Relaxed structures: Ti3VSi4

In Ti3VSi4, every V atom was replaced by Nb, Mo or Ta. Each began in the structure of Ti3VSi4, and the atoms and the lattice relaxed within its symmetry.

Ti3VSi4 (Pmmm), relaxed in r2SCAN (VASP):
{"group": "Pmmm", "cell": {"a": 3.526, "b": 4.222, "c": 7.538}, "sites": [["Si", "2q", 0, 0, 0.2539], ["Si", "2t", 0.5, 0.5, 0.2557], ["Ti", "1b", 0.5, 0, 0], ["Ti", "1d", 0.5, 0, 0.5], ["Ti", "1e", 0, 0.5, 0], ["V", "1g", 0, 0.5, 0.5]]}

Ti3VSi4 (Pmmm), relaxed in TPSS (VASP):
{"group": "Pmmm", "cell": {"a": 3.514, "b": 4.177, "c": 7.543}, "sites": [["Si", "2q", 0, 0, 0.254], ["Si", "2t", 0.5, 0.5, 0.2554], ["Ti", "1b", 0.5, 0, 0], ["Ti", "1d", 0.5, 0, 0.5], ["Ti", "1e", 0, 0.5, 0], ["V", "1g", 0, 0.5, 0.5]]}

Ti3NbSi4 (Pmmm), relaxed in r2SCAN (VASP):
{"group": "Pmmm", "cell": {"a": 3.58, "b": 4.365, "c": 7.576}, "sites": [["Nb", "1g", 0, 0.5, 0.5], ["Si", "2q", 0, 0, 0.2486], ["Si", "2t", 0.5, 0.5, 0.2452], ["Ti", "1b", 0.5, 0, 0], ["Ti", "1d", 0.5, 0, 0.5], ["Ti", "1e", 0, 0.5, 0]]}

Ti3NbSi4 (Pmmm), relaxed in TPSS (VASP):
{"group": "Pmmm", "cell": {"a": 3.568, "b": 4.314, "c": 7.603}, "sites": [["Nb", "1g", 0, 0.5, 0.5], ["Si", "2q", 0, 0, 0.248], ["Si", "2t", 0.5, 0.5, 0.2442], ["Ti", "1b", 0.5, 0, 0], ["Ti", "1d", 0.5, 0, 0.5], ["Ti", "1e", 0, 0.5, 0]]}

Ti3MoSi4 (Pmmm), relaxed in TPSS (VASP):
{"group": "Pmmm", "cell": {"a": 3.507, "b": 4.303, "c": 7.538}, "sites": [["Mo", "1g", 0, 0.5, 0.5], ["Si", "2q", 0, 0, 0.2509], ["Si", "2t", 0.5, 0.5, 0.2482], ["Ti", "1b", 0.5, 0, 0], ["Ti", "1d", 0.5, 0, 0.5], ["Ti", "1e", 0, 0.5, 0]]}

Ti3MoSi4 (Pmmm), relaxed in LDA (SIESTA):
{"group": "Pmmm", "cell": {"a": 3.464, "b": 4.276, "c": 7.492}, "sites": [["Mo", "1g", 0, 0.5, 0.5], ["Si", "2q", 0, 0, 0.2505], ["Si", "2t", 0.5, 0.5, 0.2479], ["Ti", "1b", 0.5, 0, 0], ["Ti", "1d", 0.5, 0, 0.5], ["Ti", "1e", 0, 0.5, 0]]}

Ti3TaSi4 (Pmmm), relaxed in r2SCAN (VASP):
{"group": "Pmmm", "cell": {"a": 3.58, "b": 4.378, "c": 7.552}, "sites": [["Si", "2q", 0, 0, 0.2496], ["Si", "2t", 0.5, 0.5, 0.2458], ["Ta", "1g", 0, 0.5, 0.5], ["Ti", "1b", 0.5, 0, 0], ["Ti", "1d", 0.5, 0, 0.5], ["Ti", "1e", 0, 0.5, 0]]}

Ti3TaSi4 (Pmmm), relaxed in TPSS (VASP):
{"group": "Pmmm", "cell": {"a": 3.568, "b": 4.316, "c": 7.577}, "sites": [["Si", "2q", 0, 0, 0.2493], ["Si", "2t", 0.5, 0.5, 0.2453], ["Ta", "1g", 0, 0.5, 0.5], ["Ti", "1b", 0.5, 0, 0], ["Ti", "1d", 0.5, 0, 0.5], ["Ti", "1e", 0, 0.5, 0]]}
